Computed properties of Be2SnGeAs4 (I-4)

The starting structure is a calculated one from the Open Quantum Materials Database.

How was it computed?
HSE06: hybrid DFT (our DFT code), gave the structure
r2SCAN: meta-GGA DFT (our DFT code), relaxed for itself
PET-OMat-S: machine-learned potential, relaxed for itself

Computing times, on virtual CPUs of a shared AMD EPYC server
Method | k-points | One run
HSE06 (our DFT code) | 6×6×6 | 81 s on 4 CPUs
r2SCAN (our DFT code) | 6×6×6 | 65 s on 1 CPU
GLLB-SC (GPAW) | 6×6×6 | not given
mBEEF (VASP) | 6×6×6 | not given
RS-DDH (our DFT code) | 3×3×3 | 41 s on 1 CPU
PET-OMat-S | n/a | under 1 s on 1 CPU
One run is the wall time to compute the 8-atom cell from scratch, at fixed geometry with those k-points, plus any analysis of its bands, orbitals and charges, which differs between methods. One run of RS-DDH (our DFT code) leaves out the run for its permittivity.

Where are the atoms?
The crystal is tetragonal (I-4). Its primitive cell in POSCAR format:
Be2SnGeAs4
1.0
-2.7499 2.7499 5.5312
2.7499 -2.7499 5.5312
2.7499 2.7499 -5.5312
Be Ge As Sn
2 1 4 1
Direct
0 0 0
0.25 0.75 0.5
0.75 0.25 0.5
0.9199 0.3663 0.0269
0.6337 0.6606 0.5537
0.3394 0.8931 0.9731
0.1069 0.0801 0.4463
0.5 0.5 0

Be has 4 As at 2.25 to 2.28 Å; Sn has 4 As at 2.59 Å; Ge has 4 As at 2.45 Å.

What does the calculation predict?
Property | HSE06 | r2SCAN | PET-OMat-S
Band gap (eV) | 1.30 | 0.94 | n/a
Formation energy (eV/atom) | −0.251 | −0.244 | −0.172
Volume per atom (Å³) | 20.91 | 21.01 | 21.56
Bulk modulus (GPa) | n/a | n/a | 63
Harmonic-mean hole mass (m_e) | n/a | 0.18 | n/a
Shear modulus (GPa) | n/a | n/a | 42

In HSE06 the gap is indirect. PBEsol in our DFT code disagrees on the band gap, giving 0.55 eV. WC in the program GPAW disagrees on the band gap, giving 0.56 eV.

What is known of its stability?
At 0 K, HSE06 finds no imaginary vibration at the zone centre.